Relaxed structures: Mn2CoIn

In Mn2CoIn, every Co atom was replaced by Fe, Ru or Pt. Each began in the structure of Mn2CoIn, and the atoms and the lattice relaxed within its symmetry.

Mn2CoIn (F-43m), spin-polarized, relaxed in PBEsol (Quantum ESPRESSO) (doubtful):
{"group": "F-43m", "cell": {"a": 5.958}, "sites": [["Co", "4b", 0, 0, 0.5], ["In", "4d", 0.25, 0.25, 0.75], ["Mn", "4a", 0, 0, 0], ["Mn", "4c", 0.25, 0.25, 0.25]]}

Mn2CoIn (F-43m), spin-polarized, relaxed in SOGGA (VASP) (doubtful):
{"group": "F-43m", "cell": {"a": 5.945}, "sites": [["Co", "4b", 0, 0, 0.5], ["In", "4d", 0.25, 0.25, 0.75], ["Mn", "4a", 0, 0, 0], ["Mn", "4c", 0.25, 0.25, 0.25]]}

Mn2RuIn (F-43m), spin-polarized, relaxed in SOGGA (VASP):
{"group": "F-43m", "cell": {"a": 6.109}, "sites": [["In", "4d", 0.25, 0.25, 0.75], ["Mn", "4a", 0, 0, 0], ["Mn", "4c", 0.25, 0.25, 0.25], ["Ru", "4b", 0, 0, 0.5]]}

Mn2PtIn (F-43m), spin-polarized, unstable to distortion according to a learned potential, relaxed in SOGGA (VASP):
{"group": "F-43m", "cell": {"a": 6.241}, "sites": [["In", "4d", 0.25, 0.25, 0.75], ["Mn", "4a", 0, 0, 0], ["Mn", "4c", 0.25, 0.25, 0.25], ["Pt", "4b", 0, 0, 0.5]]}

Mn2PtIn (F-43m), held on the lattice of Mn2CoIn, spin-polarized, relaxed in PBEsol (Quantum ESPRESSO):
{"group": "F-43m", "cell": {"a": 5.958}, "sites": [["In", "4d", 0.25, 0.25, 0.75], ["Mn", "4a", 0, 0, 0], ["Mn", "4c", 0.25, 0.25, 0.25], ["Pt", "4b", 0, 0, 0.5]]}

Mn2PtIn (F-43m), held on the lattice of Mn2CoIn, spin-polarized, relaxed in SOGGA (VASP):
{"group": "F-43m", "cell": {"a": 5.946}, "sites": [["In", "4d", 0.25, 0.25, 0.75], ["Mn", "4a", 0, 0, 0], ["Mn", "4c", 0.25, 0.25, 0.25], ["Pt", "4b", 0, 0, 0.5]]}
